Relaxed structures: PdAu

Biaxial strain was applied to PdAu in the (0001) plane. Positive strain is tensile. Indices refer to the conventional cell of the ordered crystal (R-3m). On the cubic axes of the simpler crystal in which Pd and Au aren't told apart, (0001) is of the type {111}. The atoms and the rest of the lattice relaxed, so that the only stress is the imposed one.

PdAu (R-3m), -0.5% biaxial strain in the (0001) plane, relaxed in PBEsol (VASP):
{"group": "R-3m", "cell": {"a": 2.803, "c": 13.794}, "sites": [["Au", "3a", 0, 0, 0], ["Pd", "3b", 0, 0, 0.5]]}

PdAu (R-3m), +0.5% biaxial strain in the (0001) plane, relaxed in PBEsol (VASP):
{"group": "R-3m", "cell": {"a": 2.832, "c": 13.657}, "sites": [["Au", "3a", 0, 0, 0], ["Pd", "3b", 0, 0, 0.5]]}

PdAu (R-3m), +1% biaxial strain in the (0001) plane, relaxed in PBEsol (VASP):
{"group": "R-3m", "cell": {"a": 2.846, "c": 13.59}, "sites": [["Au", "3a", 0, 0, 0], ["Pd", "3b", 0, 0, 0.5]]}

PdAu (R-3m), +1% biaxial strain in the (0001) plane, other dimensions held, relaxed in PBEsol (VASP):
{"group": "R-3m", "cell": {"a": 2.846, "c": 13.725}, "sites": [["Au", "3a", 0, 0, 0], ["Pd", "3b", 0, 0, 0.5]]}
